Relaxed structures: Si2CGe

The amount of P in Si2CGe was varied, by putting it in place of one Ge atom in cells of 32 and 16 atoms. In each cell the atoms and the lattice relaxed.

P substituting for Ge in Si2CGe (Pmc21), 12.5% P, relaxed in r2SCAN:
32
Lattice="0 6.0643 -5.682 0 -6.0637 -5.6814 -6.9185 0.0003 -5.6817" pbc="T T T"
Si -5.192 -0.805 -14.014
C -5.201 -0.886 -12.081
Ge -3.472 2.049 -12.077
Si -3.449 -1.692 -11.559
Si -1.724 0.831 -11.187
Si -5.194 0.795 -11.141
C -5.207 -5.188 -9.267
C -1.712 0.876 -9.267
Ge -3.455 -2.035 -9.233
Ge 0 -2.043 -9.215
C -5.2 0.868 -9.204
Ge -3.463 4.029 -9.233
Si -3.467 -4.35 -8.729
Si -3.451 1.714 -8.729
Si 0 1.711 -8.716
Si -5.192 -0.822 -8.322
Si -1.727 -0.805 -8.332
P 0 -4.061 -6.386
C -1.718 -0.886 -6.399
C -5.213 -0.845 -6.397
Ge -3.447 2.049 -6.396
Ge 0 2.039 -6.386
C -1.705 5.219 -6.397
Si -3.469 -1.693 -5.878
Si 0 -1.732 -5.884
Si 0 4.35 -5.868
Si -5.195 0.83 -5.506
Si -1.724 0.794 -5.459
Ge 0 -2.057 -3.555
C -1.718 0.868 -3.523
Si 0 1.713 -3.013
Si -1.726 -0.822 -2.64

P substituting for Ge in Si2CGe (Pmc21), 12.5% P, relaxed in PBE:
32
Lattice="0 6.1152 -5.7096 0 -6.1144 -5.7087 -6.9524 0.0004 -5.7091" pbc="T T T"
Si -5.217 -0.801 -14.076
C -5.225 -0.888 -12.139
Ge -3.493 2.072 -12.134
Si -3.465 -1.692 -11.625
Si -5.22 0.792 -11.186
Si -1.732 0.836 -11.24
C -5.233 -5.235 -9.313
Ge -3.471 -2.057 -9.277
Ge 0 -2.064 -9.257
C -1.719 0.88 -9.313
Ge -3.481 4.057 -9.278
C -5.226 0.87 -9.245
Si -3.485 -4.4 -8.78
Si -3.467 1.715 -8.781
Si 0 1.714 -8.765
Si -5.217 -0.823 -8.355
Si -1.736 -0.801 -8.367
P 0 -4.096 -6.414
C -1.727 -0.889 -6.429
C -5.239 -0.847 -6.426
Ge -3.459 2.072 -6.425
Ge 0 2.06 -6.414
C -1.713 5.268 -6.427
Si -3.488 -1.692 -5.916
Si 0 -1.741 -5.925
Si 0 4.399 -5.904
Si -5.221 0.835 -5.531
Si -1.733 0.792 -5.477
Ge 0 -2.08 -3.573
C -1.726 0.869 -3.535
Si 0 1.716 -3.029
Si -1.735 -0.824 -2.646

P substituting for Ge in Si2CGe (Pmc21), 25% P, relaxed in r2SCAN:
16
Lattice="3.4506 -0.0004 -5.6296 -3.4506 -0.0004 -5.6296 3.4506 6.0937 0.0005" pbc="T T T"
C 1.726 0.883 -9.148
Ge 3.451 4.047 -9.094
Si 0 1.731 -8.65
Si 1.708 5.283 -8.26
P 3.451 1.978 -6.301
Ge 0 2.084 -6.337
C 1.709 5.225 -6.338
C 5.192 5.225 -6.338
Si 3.451 4.364 -5.871
Si 0 4.391 -5.796
Si -1.718 0.805 -5.441
Si 1.718 0.805 -5.441
Ge 3.451 4.033 -3.552
C 1.724 0.883 -3.518
Si 0 1.723 -2.984
Si 1.743 5.284 -2.63

P substituting for Ge in Si2CGe (Pmc21), 25% P, relaxed in PBE:
16
Lattice="3.4721 -0.0001 -5.655 -3.4721 -0.0001 -5.655 3.4721 6.1385 0.0002" pbc="T T T"
C 1.737 0.887 -9.188
Ge 3.472 4.074 -9.131
Si 0 1.731 -8.696
Si 1.716 5.329 -8.293
Ge 0 2.106 -6.364
C 1.719 5.267 -6.366
C 5.225 5.267 -6.366
P 3.472 1.991 -6.326
Si 3.472 4.403 -5.91
Si 0 4.437 -5.829
Si -1.727 0.808 -5.462
Si 1.727 0.808 -5.462
Ge 3.472 4.058 -3.569
C 1.735 0.887 -3.533
Si 0 1.724 -3.002
Si 1.756 5.329 -2.638
